Relaxed structures: Fe3Ga

In Fe3Ga, one Ga atom in 8 was replaced by Hg or Pb. All runs used one cell of 32 atoms, in which the atoms and the lattice relaxed.

Pb substituting for Ga in Fe3Ga (Fm-3m), 1 in 8, spin-polarized, relaxed in r2SCAN:
{"group": "Fm-3m", "cell": {"a": 11.683}, "sites": [["Fe", "8c", 0.25, 0.25, 0.25], ["Fe", "24e", 0, 0, 0.2489], ["Fe", "32f", 0.1246, 0.1246, 0.1246], ["Fe", "32f", 0.1299, 0.1299, 0.3701], ["Ga", "4a", 0, 0, 0], ["Ga", "24d", 0, 0.25, 0.25], ["Pb", "4b", 0, 0, 0.5]]}

Pb substituting for Ga in Fe3Ga (Fm-3m), 1 in 8, spin-polarized, relaxed in PBEsol:
{"group": "Fm-3m", "cell": {"a": 11.423}, "sites": [["Fe", "8c", 0.25, 0.25, 0.25], ["Fe", "24e", 0, 0, 0.2475], ["Fe", "32f", 0.1251, 0.1251, 0.1251], ["Fe", "32f", 0.13, 0.13, 0.37], ["Ga", "4a", 0, 0, 0], ["Ga", "24d", 0, 0.25, 0.25], ["Pb", "4b", 0, 0, 0.5]]}

Pb substituting for Ga in Fe3Ga (Fm-3m), 1 in 8, spin-polarized, relaxed in r2SCAN+rVV10:
{"group": "Fm-3m", "cell": {"a": 11.638}, "sites": [["Fe", "8c", 0.25, 0.25, 0.25], ["Fe", "24e", 0, 0, 0.249], ["Fe", "32f", 0.1246, 0.1246, 0.1246], ["Fe", "32f", 0.1299, 0.1299, 0.3701], ["Ga", "4a", 0, 0, 0], ["Ga", "24d", 0, 0.25, 0.25], ["Pb", "4b", 0, 0, 0.5]]}
